Relaxed structures: SnGeSeTe

Biaxial strain was applied to SnGeSeTe in the (010) plane. Positive strain is tensile. Indices refer to the conventional cell of the ordered crystal (Pmn21). The atoms and the rest of the lattice relaxed, so that the only stress is the imposed one.

SnGeSeTe (Pmn21), -3% biaxial strain in the (010) plane, relaxed in rev-vdW-DF2 (VASP):
{"group": "Pmn2_1", "cell": {"a": 4.076, "b": 12.011, "c": 4.337}, "sites": [["Ge", "2a", 0, 0.1131, 0.4432], ["Se", "2a", 0, 0.3994, 0.004], ["Sn", "2a", 0, 0.6288, 0.0474], ["Te", "2a", 0, 0.8832, 0.5054]]}

SnGeSeTe (Pmn21), -1.5% biaxial strain in the (010) plane, relaxed in rev-vdW-DF2 (VASP):
{"group": "Pmn2_1", "cell": {"a": 4.139, "b": 11.923, "c": 4.404}, "sites": [["Ge", "2a", 0, 0.1159, 0.4281], ["Se", "2a", 0, 0.396, 0.0071], ["Sn", "2a", 0, 0.6265, 0.0643], ["Te", "2a", 0, 0.8851, 0.5005]]}

SnGeSeTe (Pmn21), +1.5% biaxial strain in the (010) plane, relaxed in rev-vdW-DF2 (VASP):
{"group": "Pmn2_1", "cell": {"a": 4.265, "b": 11.742, "c": 4.538}, "sites": [["Ge", "2a", 0, 0.1227, 0.4093], ["Se", "2a", 0, 0.3925, 0.0029], ["Sn", "2a", 0, 0.6254, 0.0858], ["Te", "2a", 0, 0.8898, 0.502]]}

SnGeSeTe (Pmn21), +3% biaxial strain in the (010) plane, relaxed in rev-vdW-DF2 (VASP):
{"group": "Pmn2_1", "cell": {"a": 4.328, "b": 11.651, "c": 4.605}, "sites": [["Ge", "2a", 0, 0.1257, 0.4028], ["Se", "2a", 0, 0.3919, 0.9982], ["Sn", "2a", 0, 0.6257, 0.0928], ["Te", "2a", 0, 0.8915, 0.5062]]}

SnGeSeTe (Pmn21), +3% biaxial strain in the (010) plane, other dimensions held, relaxed in rev-vdW-DF2 (VASP):
{"group": "Pmn2_1", "cell": {"a": 4.328, "b": 11.824, "c": 4.605}, "sites": [["Ge", "2a", 0, 0.1216, 0.4034], ["Se", "2a", 0, 0.3931, 0.9994], ["Sn", "2a", 0, 0.6238, 0.093], ["Te", "2a", 0, 0.8906, 0.5043]]}
